Relaxed structures: IrCo3Ni4

One point defect at a time was put into IrCo3Ni4: Ni vacancy (next to 5 Co, 1 Ir and 6 Ni); Co-on-Ir antisite. The perfect cell has 32 atoms. Its lattice was held, and the atoms relaxed.

IrCo3Ni4 (C2/m), spin-polarized, relaxed in PBEsol:
{"group": "C2/m", "cell": {"a": 16.784, "b": 2.513, "c": 4.308, "beta": 104.67}, "sites": [["Co", "2a", 0, 0, 0], ["Co", "4i", 0.25, 0.5, 0.7515], ["Ir", "2d", 0, 0.5, 0.5], ["Ni", "4i", 0.1279, 0.5, 0.9676], ["Ni", "4i", 0.1283, 0, 0.4613]]}

IrCo3Ni4 (started in C2/m), spin-polarized, relaxed in r2SCAN:
{"group": "P-1", "cell": {"a": 2.532, "b": 4.318, "c": 8.566, "alpha": 104.36, "beta": 98.5, "gamma": 90.0}, "sites": [["Co", "1a", 0, 0, 0], ["Co", "2i", 0.2501, 0.249, 0.5001], ["Ir", "1e", 0.5, 0.5, 0], ["Ni", "2i", 0.1286, 0.4629, 0.2567], ["Ni", "2i", 0.372, 0.0314, 0.7445]]}

A neutral Ni vacancy (next to 5 Co, 1 Ir and 6 Ni) in IrCo3Ni4 (C2/m), 32-atom cell, spin-polarized, relaxed in PBEsol:
31
Lattice="-1.0898 5.0257 4.1683 1.0898 5.0257 -4.1683 -8.3922 -1.2564 0.0021" pbc="T T T"
Co -3.359 3.769 -3.135
Ni -5.637 3.772 -2.25
Ni -5.645 6.296 -2.241
Ir 0.525 3.769 -2.117
Ir 0.537 6.277 -2.09
Ni -1.647 2.517 -1.935
Ni -1.647 5.024 -1.938
Co -3.919 2.511 -1.04
Co -3.921 5.031 -1.038
Co -3.913 7.553 -1.02
Ni -6.225 2.515 -0.161
Ni -6.219 -0.005 -0.132
Ni -6.214 5.03 -0.136
Ni -6.204 7.538 -0.131
Co -0.005 2.513 -0.002
Co -0.008 5.026 -0.004
Co -8.383 6.287 0.006
Co -8.388 8.787 0.006
Ni -2.184 1.244 0.14
Ni -2.185 3.77 0.136
Ni -2.183 6.296 0.14
Co -4.465 1.259 1.035
Co -4.469 3.765 1.046
Co -4.456 6.283 1.041
Ni -6.745 3.767 1.922
Ni -6.73 6.269 1.932
Ir -0.557 3.769 2.091
Ir -0.559 6.286 2.079
Ni -2.747 2.524 2.269
Ni -2.749 5.01 2.27
Co -5.006 5.011 3.148

A neutral Ni vacancy (next to 5 Co, 1 Ir and 6 Ni) in IrCo3Ni4 (C2/m), 32-atom cell, spin-polarized, relaxed in r2SCAN:
31
Lattice="-1.0908 5.0632 4.178 1.0908 5.0632 -4.178 -8.4718 -1.2658 -0.0167" pbc="T T T"
Co -7.378 3.794 -4.189
Co -3.398 3.797 -3.134
Ni -5.704 3.801 -2.263
Ni -5.711 6.339 -2.257
Ir 0.527 3.797 -2.108
Ir 0.534 6.324 -2.091
Ni -1.664 2.528 -1.951
Ni -1.667 5.068 -1.954
Co -3.964 2.532 -1.058
Co -3.967 5.068 -1.056
Co -3.947 7.603 -1.038
Ni -6.29 2.533 -0.173
Ni -6.273 -0.008 -0.144
Ni -6.28 5.067 -0.147
Ni -6.26 7.596 -0.143
Co -0.005 2.529 -0.001
Co -0.004 5.063 0
Co -8.463 6.334 -0.009
Ni -2.201 1.251 0.123
Ni -2.201 3.799 0.126
Ni -2.196 6.345 0.124
Co -4.508 1.274 1.03
Co -4.504 3.792 1.036
Co -4.498 6.325 1.038
Ni -6.801 3.792 1.921
Ni -6.794 6.319 1.924
Ir -0.561 3.797 2.096
Ir -0.554 6.333 2.087
Ni -2.768 2.542 2.264
Ni -2.77 5.052 2.265
Co -5.04 5.053 3.138

A neutral Co-on-Ir antisite in IrCo3Ni4 (C2/m), 32-atom cell, spin-polarized, relaxed in PBEsol:
{"group": "P-1", "cell": {"a": 6.62, "b": 6.62, "c": 8.486, "alpha": 92.9, "beta": 105.98, "gamma": 98.79}, "sites": [["Co", "1e", 0.5, 0.5, 0], ["Co", "2i", 0.0615, 0.6867, 0.5001], ["Co", "2i", 0.1309, 0.3761, 0.0002], ["Co", "2i", 0.1884, 0.0641, 0.5006], ["Co", "2i", 0.3124, 0.4375, 0.5003], ["Co", "2i", 0.3763, 0.1308, 0.0003], ["Co", "2i", 0.4378, 0.8124, 0.5], ["Ir", "1a", 0, 0, 0], ["Ir", "2i", 0.2534, 0.7465, 0.0002], ["Ni", "2i", 0.0149, 0.4517, 0.2547], ["Ni", "2i", 0.1132, 0.9268, 0.7437], ["Ni", "2i", 0.1371, 0.8231, 0.2567], ["Ni", "2i", 0.2382, 0.3014, 0.7476], ["Ni", "2i", 0.2655, 0.2019, 0.2554], ["Ni", "2i", 0.3641, 0.6746, 0.7457], ["Ni", "2i", 0.389, 0.5722, 0.2543], ["Ni", "2i", 0.4849, 0.0488, 0.7451]]}

A neutral Co-on-Ir antisite in IrCo3Ni4 (C2/m), 32-atom cell, spin-polarized, relaxed in r2SCAN:
{"group": "P-1", "cell": {"a": 6.654, "b": 6.654, "c": 8.566, "alpha": 92.78, "beta": 105.86, "gamma": 99.08}, "sites": [["Co", "1e", 0.5, 0.5, 0], ["Co", "2i", 0.0615, 0.687, 0.5001], ["Co", "2i", 0.1322, 0.3755, 0.0006], ["Co", "2i", 0.188, 0.0639, 0.5005], ["Co", "2i", 0.3127, 0.438, 0.5004], ["Co", "2i", 0.3757, 0.1321, 0.0005], ["Co", "2i", 0.4374, 0.8125, 0.4998], ["Ir", "1a", 0, 0, 0], ["Ir", "2i", 0.254, 0.7459, 0.0001], ["Ni", "2i", 0.0156, 0.4526, 0.2544], ["Ni", "2i", 0.1119, 0.926, 0.7438], ["Ni", "2i", 0.1383, 0.8242, 0.2566], ["Ni", "2i", 0.2373, 0.3007, 0.7481], ["Ni", "2i", 0.2663, 0.2023, 0.2556], ["Ni", "2i", 0.3629, 0.674, 0.7453], ["Ni", "2i", 0.39, 0.5729, 0.2545], ["Ni", "2i", 0.4838, 0.0484, 0.7455]]}
